Trigonal MgIn2CdCl6 from first principles

MgIn2CdCl6 was modelled from CaIn2PbCl6 (R3) by replacing Pb by Cd, then replacing Ca by Mg.

Structure relaxed by PBEsol in the program VASP. Relaxed separately: the hybrid HSE06 (VASP), the machine-learned potential PET-OMAD-S and r2SCAN (VASP).

Computing times, on virtual CPUs of a shared Intel Xeon server
Method | k-points | One run
PBEsol (VASP) | 4×4×4 | 1.6 min on 1 CPU
r2SCAN (VASP) | 4×4×4 | 4.3 min on 1 CPU
HSE12 (VASP) | 2×2×2 | 97 s on 6 CPUs
HSE06 (VASP) | 2×2×2 | 3.5 min on 8 CPUs
PET-OMAD-S | n/a | under 1 s on 1 CPU
One run is the wall time to compute the 10-atom cell from scratch, at fixed geometry with those k-points, plus any analysis of its bands, orbitals and charges, which differs between methods. Semilocal runs correct the energies, forces and stresses of HSE06 (VASP) for a coarse k-mesh, and a single run's time leaves them out.

The HSE06 k-mesh is coarse, which can put its gap about 0.05 eV off.

{"space_group": "R3 (No. 146, hexagonal axes)", "abc_angstrom": [7.137, 7.137, 17.166], "angles": [90, 90, 120], "sites": [["Cl", "9b", 0.2255, 0.3313, 0.0782], ["Cl", "9b", 0.4467, 0.0159, 0.2475], ["Mg", "3a", 0, 0, 0.0016], ["In", "3a", 0, 0, 0.7669], ["In", "3a", 0, 0, 0.2667], ["Cd", "3a", 0, 0, 0.5022]]}

Mg has 6 Cl at 2.47 to 2.51 Å; Cd has 6 Cl at 2.58 to 2.63 Å; In has 6 Cl at 3.15 to 3.26 Å.

At 0 K, PBEsol finds no imaginary vibration at the zone centre, though PBEsol in the program GPAW finds almost no stiffness against one strain.

Property | PBEsol | HSE06 | PET-OMAD-S | r2SCAN
Band gap (eV) | 2.29 | 3.45 | n/a | 2.94
Formation energy (eV/atom) | −1.197 | −1.270 | −1.193 | −1.407
Volume per atom (Å³) | 25.24 | 26.40 | 25.26 | 25.92
Bulk modulus (GPa) | 30 | n/a | n/a | n/a
Harmonic-mean electron mass (m_e) | 0.546 | 0.447 | n/a | 0.504
Harmonic-mean hole mass (m_e) | 1.54 | n/a | n/a | 1.60
Mean electronic permittivity | 4.22 | n/a | n/a | n/a

In PBEsol the gap is indirect; the valence edge is mainly Cl p and In s. HLE16 in the program VASP disagrees on the harmonic-mean hole mass, giving 2.66 m_e.